Relaxed structures: AgLiTcCl6

In AgLiTcCl6, one Li atom in 4 was replaced by Co, Ni or Zn. All runs used one cell of 36 atoms, in which the atoms and the lattice relaxed.

AgLiTcCl6 (R3), relaxed in PBEsol:
{"group": "R3", "cell": {"a": 6.217, "c": 17.267}, "sites": [["Ag", "3a", 0, 0, 0.2883], ["Cl", "9b", 0.0092, 0.6263, 0.2316], ["Cl", "9b", 0.035, 0.3566, 0.0746], ["Li", "3a", 0, 0, 0.8062], ["Tc", "3a", 0, 0, 0.487]]}

Ni substituting for Li in AgLiTcCl6 (R3), 1 in 4, spin-polarized, relaxed in PBEsol (doubtful: the cells may be in different spin or electronic states, so their differences needn't come from the stated change):
{"group": "R3", "cell": {"a": 12.466, "c": 17.662}, "sites": [["Ag", "3a", 0, 0, 0.7131], ["Ag", "9b", 0.1678, 0.8317, 0.0406], ["Cl", "9b", 0.0042, 0.6871, 0.7706], ["Cl", "9b", 0.008, 0.1918, 0.7725], ["Cl", "9b", 0.0158, 0.1609, 0.4384], ["Cl", "9b", 0.0172, 0.83, 0.927], ["Cl", "9b", 0.0217, 0.3424, 0.9262], ["Cl", "9b", 0.1533, 0.1517, 0.5932], ["Cl", "9b", 0.1635, 0.1591, 0.2513], ["Cl", "9b", 0.1641, 0.0199, 0.1039], ["Li", "9b", 0.1644, 0.3337, 0.5258], ["Ni", "3a", 0, 0, 0.1813], ["Tc", "3a", 0, 0, 0.5158], ["Tc", "9b", 0.1675, 0.8287, 0.8472]]}

Zn substituting for Li in AgLiTcCl6 (R3), 1 in 4, relaxed in PBEsol:
{"group": "R3", "cell": {"a": 12.447, "c": 17.368}, "sites": [["Ag", "3a", 0, 0, 0.7111], ["Ag", "9b", 0.0004, 0.5007, 0.7116], ["Cl", "9b", 0.001, 0.6885, 0.7691], ["Cl", "9b", 0.0064, 0.1902, 0.7712], ["Cl", "9b", 0.0158, 0.8318, 0.9277], ["Cl", "9b", 0.0168, 0.1609, 0.4364], ["Cl", "9b", 0.0236, 0.3425, 0.9261], ["Cl", "9b", 0.154, 0.15, 0.5929], ["Cl", "9b", 0.1659, 0.6717, 0.9203], ["Cl", "9b", 0.1714, 0.0288, 0.0998], ["Li", "9b", 0.0016, 0.497, 0.1945], ["Tc", "3a", 0, 0, 0.5143], ["Tc", "9b", 0.1638, 0.8298, 0.846], ["Zn", "3a", 0, 0, 0.1882]]}
